Relaxed structures: BaBiO3

Hydrostatic pressure was applied to BaBiO3. The atoms and the lattice relaxed at each pressure.

BaBiO3 (Pm-3m), unstable to distortion according to a learned potential, relaxed in LDA (Quantum ESPRESSO):
{"group": "Pm-3m", "cell": {"a": 4.322}, "sites": [["Ba", "1b", 0.5, 0.5, 0.5], ["Bi", "1a", 0, 0, 0], ["O", "3d", 0, 0, 0.5]]}

BaBiO3 (Pm-3m), unstable to distortion according to a learned potential, relaxed in mBEEF (VASP):
{"group": "Pm-3m", "cell": {"a": 4.38}, "sites": [["Ba", "1b", 0.5, 0.5, 0.5], ["Bi", "1a", 0, 0, 0], ["O", "3d", 0, 0, 0.5]]}

BaBiO3 (Pm-3m), at 4 GPa, relaxed in mBEEF (VASP):
{"group": "Pm-3m", "cell": {"a": 4.332}, "sites": [["Ba", "1b", 0.5, 0.5, 0.5], ["Bi", "1a", 0, 0, 0], ["O", "3d", 0, 0, 0.5]]}

BaBiO3 (Pm-3m), at 8 GPa, relaxed in r2SCAN (VASP):
{"group": "Pm-3m", "cell": {"a": 4.291}, "sites": [["Ba", "1b", 0.5, 0.5, 0.5], ["Bi", "1a", 0, 0, 0], ["O", "3d", 0, 0, 0.5]]}

BaBiO3 (Pm-3m), at 8 GPa, relaxed in PBEsol (VASP):
{"group": "Pm-3m", "cell": {"a": 4.273}, "sites": [["Ba", "1b", 0.5, 0.5, 0.5], ["Bi", "1a", 0, 0, 0], ["O", "3d", 0, 0, 0.5]]}

BaBiO3 (Pm-3m), at 8 GPa, relaxed in LAK (VASP):
{"group": "Pm-3m", "cell": {"a": 4.327}, "sites": [["Ba", "1b", 0.5, 0.5, 0.5], ["Bi", "1a", 0, 0, 0], ["O", "3d", 0, 0, 0.5]]}

BaBiO3 (Pm-3m), at 8 GPa, relaxed in mBEEF (VASP):
{"group": "Pm-3m", "cell": {"a": 4.292}, "sites": [["Ba", "1b", 0.5, 0.5, 0.5], ["Bi", "1a", 0, 0, 0], ["O", "3d", 0, 0, 0.5]]}

BaBiO3 (Pm-3m), at 16 GPa, relaxed in r2SCAN (VASP):
{"group": "Pm-3m", "cell": {"a": 4.227}, "sites": [["Ba", "1b", 0.5, 0.5, 0.5], ["Bi", "1a", 0, 0, 0], ["O", "3d", 0, 0, 0.5]]}

BaBiO3 (Pm-3m), at 16 GPa, relaxed in PBEsol (VASP):
{"group": "Pm-3m", "cell": {"a": 4.208}, "sites": [["Ba", "1b", 0.5, 0.5, 0.5], ["Bi", "1a", 0, 0, 0], ["O", "3d", 0, 0, 0.5]]}

BaBiO3 (Pm-3m), at 16 GPa, relaxed in LDA (Quantum ESPRESSO):
{"group": "Pm-3m", "cell": {"a": 4.183}, "sites": [["Ba", "1b", 0.5, 0.5, 0.5], ["Bi", "1a", 0, 0, 0], ["O", "3d", 0, 0, 0.5]]}

BaBiO3 (Pm-3m), at 16 GPa, relaxed in LAK (VASP):
{"group": "Pm-3m", "cell": {"a": 4.261}, "sites": [["Ba", "1b", 0.5, 0.5, 0.5], ["Bi", "1a", 0, 0, 0], ["O", "3d", 0, 0, 0.5]]}

BaBiO3 (Pm-3m), at 16 GPa, relaxed in mBEEF (VASP):
{"group": "Pm-3m", "cell": {"a": 4.224}, "sites": [["Ba", "1b", 0.5, 0.5, 0.5], ["Bi", "1a", 0, 0, 0], ["O", "3d", 0, 0, 0.5]]}
